Crystal record: VW2MoSi8 (Cmmm)

This crystal was modelled from NbW2MoSi8 (Cmmm; itself made from WSi2 by substitution) by replacing Nb by V.

How was it computed?
Structure relaxed by PBEsol in the program VASP. Relaxed separately: the machine-learned potential PET-OMat-S.

Computing times, on virtual CPUs of a shared server
Method | k-points | Work | Runs | Total CPU time
PBEsol (VASP) | 8×8×4 | 3 cells of 12 atoms, relaxed | 21 | 79 min
SCAN (VASP) | 8×8×4 | 3 cells of 12 atoms, relaxed | 9 | 2.2 h
PET-OMat-S | n/a | 3 cells of 12 atoms, relaxed, some with phonons and elastic constants | 101 | 0.7 min
This crystal was computed as one of a series. A total includes any relaxation, mostly from another method's geometry, and further runs for band edges, spin states, other properties or references, whose cells and meshes can differ.

The density of states is a broadened average over interpolated bands, and can be 20% or more from the value at the Fermi level itself. A review of the runs doubts the density of states, as the average over energy may be far from the value at the Fermi level itself, and can even change the other way.

Where are the atoms?
Orthorhombic, Cmmm (No. 65), with a = 4.501 Å, b = 7.810 Å, c = 8.990 Å
Si 4i (0, 0.333, 0), 8n (0, 0.164, 0.246), 4j (0, 0.333, 1/2)
V 2a (0, 0, 0)
Mo 2d (0, 0, 1/2)
W 4l (0, 1/2, 0.250)

What does the calculation predict?
Method | Formation energy (eV/atom) | Volume per atom (Å³) | Bulk modulus (GPa) | Density of states within 0.4 eV of E_F (states/eV per atom)
PBEsol | −0.512 | 13.17 | n/a | 0.25
PET-OMat-S | −0.400 | 13.48 | 200 | n/a

It has no band gap in PBEsol, and the states at the Fermi level are mainly V d and W d.

What is known of its stability?
At 0 K, PET-OMat-S finds no imaginary vibration in a supercell of 48 atoms.